Computed properties of HgSn2Zn3O6 (P4mm)

This crystal was built from CdSn2Zn3O6 (P4mm; itself made from SnO by substitution) by replacing Cd by Hg.

How was it computed?
VASP relaxed the cell in r2SCAN+rVV10, with PBE PAW potentials (O, Zn, Sn_d, Hg), a 520 eV cutoff, Gaussian smearing of 0.1 eV. A copy was also relaxed with rev-vdW-DF2 (VASP).

Computing times, on virtual CPUs of a shared Intel Xeon server
Method | k-points | One run
r2SCAN+rVV10 (VASP) | 8×8×3 | 4.5 min on 6 CPUs
rev-vdW-DF2 (VASP) | 8×8×3 | 2.3 min on 4 CPUs
MS2 (VASP) | 8×8×3 | 6.6 min on 2 CPUs
TASK (VASP) | 8×8×3 | 3.5 min on 4 CPUs
HSE06 (VASP) | 8×8×4 | 45 min on 16 CPUs
One run is the wall time to compute the 12-atom cell from scratch, at fixed geometry with those k-points, plus any analysis of its bands, orbitals and charges, which differs between methods. HSE06 (VASP) takes its exact exchange from every second k-point along each axis.

A machine-learned potential finds that this structure, once disturbed, distorts and gains at least 227 meV per atom. The density of states is a broadened average over interpolated bands, and can be 20% or more from the value at the Fermi level itself.

What does the calculation predict?
Property | r2SCAN+rVV10 | rev-vdW-DF2
Formation energy (eV/atom) | −1.052 | −1.022
Volume per atom (Å³) | 14.61 | 15.12
Density of states within 0.4 eV of E_F (states/eV per atom) | 0.18 | 0.21

It has no band gap in r2SCAN+rVV10.

Where are the atoms?
data_HgSn2Zn3O6
_symmetry_space_group_name_H-M 'P4mm'
_symmetry_Int_Tables_number 99
_cell_length_a 3.896
_cell_length_b 3.896
_cell_length_c 11.547
_cell_angle_alpha 90
_cell_angle_beta 90
_cell_angle_gamma 90
loop_
_atom_site_label
_atom_site_fract_x
_atom_site_fract_y
_atom_site_fract_z
O1 0 0.5 0.0225
O2 0 0.5 0.3692
O3 0 0.5 0.6331
Zn1 0 0 0.0459
Zn2 0 0 0.4091
Zn3 0.5 0.5 0.5816
Hg1 0.5 0.5 0.9186
Sn1 0.5 0.5 0.2673
Sn2 0 0 0.7278